Crystal record: Mg3ZrAg4 (P4/mmm)

This crystal was built from Mg3ScAg4 (P4/mmm) by replacing Sc by Zr.

The geometry is from r2SCAN (500 eV cutoff) under symmetry constraints. Values from the hybrid HSE06 and PBEsol follow a separate relaxation.

Computing times, on virtual CPUs of a shared AMD EPYC server
Method | k-points | One run
r2SCAN | 8×8×6 | 54 s on 1 CPU
PBEsol | 8×8×6 | 42 s on 1 CPU
r2SCAN+D3(BJ)-ATM | 8×8×6 | 38 s on 1 CPU
HSE06 | 7×7×5 | 49 s on 6 CPUs
One run is the wall time to compute the 8-atom cell from scratch, at fixed geometry with those k-points, plus any analysis of its bands, orbitals and charges, which differs between methods.

The resistivity is only the part that phonons cause in a perfect, ordered crystal, by the Boltzmann equation with harmonic phonons and no thermal expansion. In tests, half of 74 compounds measured 1.1 to 2 times r2SCAN's value, or 1.2 to 2.1 times PBEsol's, in part from their defects. A quarter measured more, carbides often several times as much, and a few about a third less than was computed. The mean over directions is the inverse of the mean conductivity, and is near a polycrystal's value. HSE06 tends to make a metal's bands too wide and its moments too large, so a GGA is often nearer to measurement. The density of states is a broadened average over interpolated bands, and can be 20% or more from the value at the Fermi level itself.

The crystal is tetragonal (P4/mmm). Its primitive cell in extended XYZ format, in Å:
8
Lattice="4.7274 0 0 0 4.7274 0 0 0 6.7006" pbc="T T T"
Mg 0 0 3.35
Mg 2.364 2.364 0
Mg 2.364 2.364 3.35
Zr 0 0 0
Ag 0 2.364 1.686
Ag 0 2.364 5.015
Ag 2.364 0 1.686
Ag 2.364 0 5.015

At 0 K, r2SCAN finds no imaginary vibration in a supercell of 144 atoms.

Property | r2SCAN | HSE06 | PBEsol
Formation energy (eV/atom) | −0.130 | −0.133 | −0.173
Volume per atom (Å³) | 18.72 | 19.01 | 18.31
Resistivity from phonons at 300 K (mean over directions), in μΩ cm | 25.2 | n/a | 25.6
Bulk modulus (GPa) | n/a | 74 | 82
Density of states at E_F (states/eV per atom) | 0.49 | 0.41 | 0.54
Shear modulus (GPa) | n/a | 29 | 29

It has no band gap in r2SCAN. It has none in HSE06 either.